Relaxed structures: Sn7S2Se2Te3

In Sn7S2Se2Te3, every Sn atom was replaced by Mg, Zn or Hg. Each began in the structure of Sn7S2Se2Te3, and the atoms and the lattice relaxed within its symmetry.

Mg7S2Se2Te3 (C2/m), relaxed in PBEsol:
{"group": "C2/m", "cell": {"a": 17.283, "b": 3.919, "c": 9.713, "beta": 112.21}, "sites": [["Mg", "2a", 0, 0, 0], ["Mg", "4i", 0.0751, 0.5, 0.7407], ["Mg", "4i", 0.1371, 0, 0.4105], ["Mg", "4i", 0.2108, 0.5, 0.1198], ["S", "4i", 0.1445, 0, 0.9344], ["Se", "4i", 0.0661, 0.5, 0.202], ["Te", "2c", 0, 0, 0.5], ["Te", "4i", 0.216, 0.5, 0.6501]]}

Hg7S2Se2Te3 (C2/m), unstable to distortion according to a learned potential, relaxed in PBEsol:
{"group": "C2/m", "cell": {"a": 18.023, "b": 3.993, "c": 10.102, "beta": 112.47}, "sites": [["Hg", "2a", 0, 0, 0], ["Hg", "4i", 0.0748, 0.5, 0.7363], ["Hg", "4i", 0.1389, 0, 0.4161], ["Hg", "4i", 0.2102, 0.5, 0.1195], ["S", "4i", 0.1465, 0, 0.9371], ["Se", "4i", 0.0619, 0.5, 0.2015], ["Te", "2c", 0, 0, 0.5], ["Te", "4i", 0.2187, 0.5, 0.6549]]}

Zn7S2Se2Te3 (C2/m), held on the lattice of Sn7S2Se2Te3, relaxed in r2SCAN:
{"group": "C2/m", "cell": {"a": 19.141, "b": 4.312, "c": 10.48, "beta": 111.52}, "sites": [["S", "4i", 0.0788, 0, 0.8842], ["Se", "4i", 0.0888, 0.5, 0.2224], ["Te", "2c", 0, 0, 0.5], ["Te", "4i", 0.2043, 0.5, 0.6884], ["Zn", "2a", 0, 0, 0], ["Zn", "4i", 0.048, 0, 0.3016], ["Zn", "4i", 0.0962, 0.5, 0.7798], ["Zn", "4i", 0.2184, 0.5, 0.2538]]}

Zn7S2Se2Te3 (C2/m), held on the lattice of Sn7S2Se2Te3, relaxed in PBEsol:
{"group": "C2/m", "cell": {"a": 18.752, "b": 4.266, "c": 10.348, "beta": 111.6}, "sites": [["S", "4i", 0.0802, 0, 0.8813], ["Se", "4i", 0.0887, 0.5, 0.2156], ["Te", "2c", 0, 0, 0.5], ["Te", "4i", 0.1973, 0.5, 0.6613], ["Zn", "2a", 0, 0, 0], ["Zn", "4i", 0.0489, 0, 0.2973], ["Zn", "4i", 0.0894, 0.5, 0.7605], ["Zn", "4i", 0.2233, 0.5, 0.2714]]}
